Relaxed structures: Sc4YN5

A uniaxial stress strained Sc4YN5 along [001]. Positive strain is tensile. The atoms and the rest of the lattice relaxed, so that the only stress is the imposed one.

Sc4YN5 (I4/mmm), -1% uniaxial strain along [001], relaxed in PBEsol (VASP):
{"group": "I4/mmm", "cell": {"a": 3.239, "c": 22.509}, "sites": [["N", "2a", 0, 0, 0], ["N", "4e", 0, 0, 0.201], ["N", "4e", 0, 0, 0.3953], ["Sc", "4e", 0, 0, 0.1042], ["Sc", "4e", 0, 0, 0.2986], ["Y", "2b", 0, 0, 0.5]]}

Sc4YN5 (I4/mmm), -0.5% uniaxial strain along [001], relaxed in PBEsol (VASP):
{"group": "I4/mmm", "cell": {"a": 3.235, "c": 22.622}, "sites": [["N", "2a", 0, 0, 0], ["N", "4e", 0, 0, 0.201], ["N", "4e", 0, 0, 0.3952], ["Sc", "4e", 0, 0, 0.1044], ["Sc", "4e", 0, 0, 0.2986], ["Y", "2b", 0, 0, 0.5]]}

Sc4YN5 (I4/mmm), +0.5% uniaxial strain along [001], relaxed in PBEsol (VASP):
{"group": "I4/mmm", "cell": {"a": 3.229, "c": 22.85}, "sites": [["N", "2a", 0, 0, 0], ["N", "4e", 0, 0, 0.2011], ["N", "4e", 0, 0, 0.3951], ["Sc", "4e", 0, 0, 0.1046], ["Sc", "4e", 0, 0, 0.2986], ["Y", "2b", 0, 0, 0.5]]}

Sc4YN5 (I4/mmm), +1% uniaxial strain along [001], relaxed in PBEsol (VASP):
{"group": "I4/mmm", "cell": {"a": 3.226, "c": 22.963}, "sites": [["N", "2a", 0, 0, 0], ["N", "4e", 0, 0, 0.2011], ["N", "4e", 0, 0, 0.395], ["Sc", "4e", 0, 0, 0.1047], ["Sc", "4e", 0, 0, 0.2986], ["Y", "2b", 0, 0, 0.5]]}

Sc4YN5 (I4/mmm), +1% uniaxial strain along [001], other dimensions held, relaxed in PBEsol (VASP):
{"group": "I4/mmm", "cell": {"a": 3.232, "c": 22.963}, "sites": [["N", "2a", 0, 0, 0], ["N", "4e", 0, 0, 0.2011], ["N", "4e", 0, 0, 0.395], ["Sc", "4e", 0, 0, 0.1048], ["Sc", "4e", 0, 0, 0.2986], ["Y", "2b", 0, 0, 0.5]]}
